Relaxed structures: Sc3FeGa3Sn2

One point defect at a time was put into Sc3FeGa3Sn2: Ga-on-Sc antisite; Fe-on-Ga antisite; Fe-on-Sn antisite. The perfect cell has 27 atoms. Its lattice was held, and the atoms relaxed.

Sc3FeGa3Sn2 (P-62m), relaxed in PBEsol:
{"group": "P-62m", "cell": {"a": 6.929, "c": 4.034}, "sites": [["Fe", "1a", 0, 0, 0], ["Ga", "3g", 0, 0.7789, 0.5], ["Sc", "3f", 0, 0.3708, 0], ["Sn", "2d", "1/3", "2/3", 0.5]]}

Sc3FeGa3Sn2 (P-62m), relaxed in r2SCAN+rVV10:
{"group": "P-62m", "cell": {"a": 6.963, "c": 4.056}, "sites": [["Fe", "1a", 0, 0, 0], ["Ga", "3g", 0, 0.7797, 0.5], ["Sc", "3f", 0, 0.3684, 0], ["Sn", "2d", "1/3", "2/3", 0.5]]}

A neutral Ga-on-Sc antisite in Sc3FeGa3Sn2 (P-62m), 27-atom cell, relaxed in r2SCAN (doubtful: the result may have an error that comes from the set-up or the analysis):
27
Lattice="6.9931 0 4.0699 -3.4966 6.0562 4.0699 -3.4966 -6.0562 4.0699" pbc="T T T"
Fe 0.001 0 0.005
Ga -1.518 0 2.036
Ga 0.755 -1.37 2.066
Ga 0.755 1.37 2.066
Sc -1.285 -2.231 4.098
Fe 0.03 0 4.058
Sc 2.581 0 4.085
Sc -1.285 2.231 4.098
Sn 0.014 -4.077 6.077
Sn -3.504 -1.964 6.138
Sn 3.508 -2.022 6.103
Ga 0.791 -1.345 6.1
Ga -1.486 0 6.093
Ga 0.791 1.345 6.1
Sn -3.504 1.964 6.138
Sn 3.508 2.022 6.103
Sn 0.014 4.077 6.077
Sc 2.212 -3.824 8.136
Sc -1.286 -2.22 8.115
Fe 0.033 0 8.142
Sc 2.576 0 8.111
Sc -1.286 2.22 8.115
Sc 2.212 3.824 8.136
Ga -4.647 0 8.161
Ga 0.759 -1.348 10.147
Ga 0.759 1.348 10.147
Ga -1.499 0 10.182

A neutral Ga-on-Sc antisite in Sc3FeGa3Sn2 (P-62m), 27-atom cell, relaxed in PBEsol (doubtful: the result may have an error that comes from the set-up or the analysis):
27
Lattice="6.9286 0 4.034 -3.4643 6.0003 4.034 -3.4643 -6.0003 4.034" pbc="T T T"
Fe 0.007 0 0.008
Ga -1.517 0 2.018
Ga 0.751 -1.366 2.053
Ga 0.751 1.366 2.053
Fe 0.027 0 4.021
Sc -1.287 -2.234 4.061
Sc 2.58 0 4.054
Sc -1.287 2.234 4.061
Sn 0.015 -4.04 6.029
Sn 3.475 -2.005 6.047
Ga 0.786 -1.34 6.044
Ga -1.48 0 6.035
Ga 0.786 1.34 6.044
Sn 3.475 2.005 6.047
Sn 0.015 4.04 6.029
Sn -3.472 -1.942 6.081
Sn -3.472 1.942 6.081
Sc -1.287 -2.223 8.043
Sc 2.576 0 8.031
Sc -1.287 2.223 8.043
Sc 2.183 -3.765 8.067
Ga -4.565 0 8.091
Fe 0.032 0 8.067
Sc 2.183 3.765 8.067
Ga 0.755 -1.341 10.053
Ga -1.496 0 10.095
Ga 0.755 1.341 10.053

A neutral Ga-on-Sc antisite in Sc3FeGa3Sn2 (P-62m), 27-atom cell, relaxed in r2SCAN+rVV10 (doubtful: the result may have an error that comes from the set-up or the analysis):
27
Lattice="6.9629 0 4.0562 -3.4815 6.0301 4.0562 -3.4815 -6.0301 4.0562" pbc="T T T"
Fe 0.003 0 0.006
Ga -1.515 0 2.03
Ga 0.753 -1.367 2.059
Ga 0.753 1.367 2.059
Fe 0.029 0 4.044
Sc -1.285 -2.23 4.085
Sc 2.58 0 4.072
Sc -1.285 2.23 4.085
Sn 0.014 -4.061 6.056
Sn -3.489 -1.954 6.118
Sn 3.493 -2.014 6.082
Ga 0.789 -1.342 6.079
Ga -1.482 0 6.072
Ga 0.789 1.342 6.079
Sn -3.489 1.954 6.118
Sn 3.493 2.014 6.082
Sn 0.014 4.061 6.056
Sc 2.197 -3.798 8.109
Sc -1.284 -2.221 8.087
Ga -4.617 0 8.13
Fe 0.033 0 8.114
Sc 2.575 0 8.083
Sc -1.284 2.221 8.087
Sc 2.197 3.798 8.109
Ga 0.757 -1.345 10.113
Ga -1.496 0 10.148
Ga 0.757 1.345 10.113

A neutral Fe-on-Ga antisite in Sc3FeGa3Sn2 (P-62m), 27-atom cell, spin-polarized, relaxed in r2SCAN (doubtful):
27
Lattice="6.9931 0 4.0699 -3.4966 6.0562 4.0699 -3.4966 -6.0562 4.0699" pbc="T T T"
Ga 0.811 -1.355 2.035
Ga -1.533 0 2.046
Ga 0.811 1.355 2.035
Fe 6.945 0 4.041
Sc -1.305 -2.272 4.095
Fe 0.013 0 4.077
Sc 2.663 0 4.075
Sc -1.305 2.272 4.095
Sn 0.079 -4.102 6.088
Sn -3.53 -2.019 6.103
Sn 3.508 -2.007 6.12
Ga 0.775 -1.362 6.104
Ga -1.578 0 6.114
Ga 0.775 1.362 6.104
Sn -3.53 2.019 6.103
Sn 3.508 2.007 6.12
Sn 0.079 4.102 6.088
Sc 2.176 -3.769 8.144
Sc -1.312 -2.334 8.11
Sc -4.33 0 8.121
Sc 2.602 0 8.15
Sc -1.312 2.334 8.11
Sc 2.176 3.769 8.144
Fe -0.081 0 8.166
Ga 0.696 -1.347 10.173
Fe -1.502 0 10.169
Ga 0.696 1.347 10.173

A neutral Fe-on-Ga antisite in Sc3FeGa3Sn2 (P-62m), 27-atom cell, spin-polarized, relaxed in PBEsol:
27
Lattice="6.9286 0 4.034 -3.4643 6.0003 4.034 -3.4643 -6.0003 4.034" pbc="T T T"
Ga 0.803 -1.332 2.01
Ga -1.511 0 2.027
Ga 0.803 1.332 2.01
Fe 0.014 0 4.041
Sc -1.274 -2.234 4.062
Sc 2.597 0 4.053
Sc -1.274 2.234 4.062
Sn 0.094 -4.103 6.031
Sn 0.094 4.103 6.031
Sn -3.494 -2.002 6.051
Sn 3.478 -1.982 6.069
Ga 0.762 -1.349 6.058
Ga -1.555 0 6.059
Ga 0.762 1.349 6.058
Sn -3.494 2.002 6.051
Sn 3.478 1.982 6.069
Sc -1.279 -2.293 8.045
Sc -4.355 0 8.035
Sc -1.279 2.293 8.045
Sc 2.169 -3.763 8.061
Fe -0.085 0 8.116
Sc 2.537 0 8.081
Sc 2.169 3.763 8.061
Ga 0.686 -1.341 10.082
Fe -1.47 0 10.075
Ga 0.686 1.341 10.082
Fe -0.062 0 12.049

A neutral Fe-on-Ga antisite in Sc3FeGa3Sn2 (P-62m), 27-atom cell, spin-polarized, relaxed in r2SCAN+rVV10 (doubtful):
27
Lattice="6.9629 0 4.0562 -3.4815 6.0301 4.0562 -3.4815 -6.0301 4.0562" pbc="T T T"
Ga 0.809 -1.352 2.028
Ga -1.53 0 2.04
Ga 0.809 1.352 2.028
Fe 6.915 0 4.028
Sc -1.305 -2.272 4.082
Fe 0.014 0 4.064
Sc 2.661 0 4.062
Sc -1.305 2.272 4.082
Sn 0.079 -4.085 6.068
Sn -3.516 -2.01 6.083
Sn 3.493 -1.998 6.099
Ga 0.773 -1.359 6.083
Ga -1.575 0 6.092
Ga 0.773 1.359 6.083
Sn -3.516 2.01 6.083
Sn 3.493 1.998 6.099
Sn 0.079 4.085 6.068
Sc 2.162 -3.745 8.116
Sc -1.311 -2.333 8.082
Sc -4.303 0 8.094
Fe -0.081 0 8.136
Sc 2.602 0 8.121
Sc -1.311 2.333 8.082
Sc 2.162 3.745 8.116
Ga 0.695 -1.344 10.138
Fe -1.498 0 10.135
Ga 0.695 1.344 10.138

A neutral Fe-on-Sn antisite in Sc3FeGa3Sn2 (P-62m), 27-atom cell, spin-polarized, relaxed in r2SCAN:
{"group": "R3", "cell": {"a": 12.112, "c": 12.21}, "sites": [["Fe", "3a", 0, 0, 0.4977], ["Fe", "9b", 0.0019, 0.6645, 0.9981], ["Ga", "9b", 0.0617, 0.8047, 0.8298], ["Ga", "9b", 0.0696, 0.835, 0.5045], ["Ga", "9b", 0.0711, 0.5864, 0.8317], ["Sc", "9b", 0.1878, 0.056, 0.3452], ["Sc", "9b", 0.1953, 0.0687, 0.6568], ["Sc", "9b", 0.2108, 0.4553, 0.6671], ["Sn", "3a", 0, 0, 0.1652], ["Sn", "3a", 0, 0, 0.8341], ["Sn", "9b", 0.0048, 0.3449, 0.5011]]}

A neutral Fe-on-Sn antisite in Sc3FeGa3Sn2 (P-62m), 27-atom cell, spin-polarized, relaxed in PBEsol:
{"group": "R3", "cell": {"a": 12.001, "c": 12.102}, "sites": [["Fe", "3a", 0, 0, 0.1638], ["Fe", "9b", 0.0009, 0.661, 0.6675], ["Ga", "9b", 0.0604, 0.8025, 0.5011], ["Ga", "9b", 0.0702, 0.588, 0.5002], ["Ga", "9b", 0.0718, 0.835, 0.1652], ["Sc", "9b", 0.1911, 0.0686, 0.3185], ["Sc", "9b", 0.1956, 0.0721, 0.0116], ["Sc", "9b", 0.2124, 0.4516, 0.3357], ["Sn", "3a", 0, 0, 0.5031], ["Sn", "3a", 0, 0, 0.8333], ["Sn", "9b", 0.0061, 0.3268, 0.5]]}

A neutral Fe-on-Sn antisite in Sc3FeGa3Sn2 (P-62m), 27-atom cell, spin-polarized, relaxed in r2SCAN+rVV10:
{"group": "R3", "cell": {"a": 12.06, "c": 12.169}, "sites": [["Fe", "3a", 0, 0, 0.1642], ["Fe", "9b", 0.0018, 0.6644, 0.6649], ["Ga", "9b", 0.0621, 0.8053, 0.4966], ["Ga", "9b", 0.0697, 0.8346, 0.1707], ["Ga", "9b", 0.0714, 0.5864, 0.4985], ["Sc", "9b", 0.1882, 0.0564, 0.0119], ["Sc", "9b", 0.1947, 0.0678, 0.3232], ["Sc", "9b", 0.2103, 0.456, 0.334], ["Sn", "3a", 0, 0, 0.5008], ["Sn", "3a", 0, 0, 0.8324], ["Sn", "9b", 0.005, 0.3449, 0.1678]]}
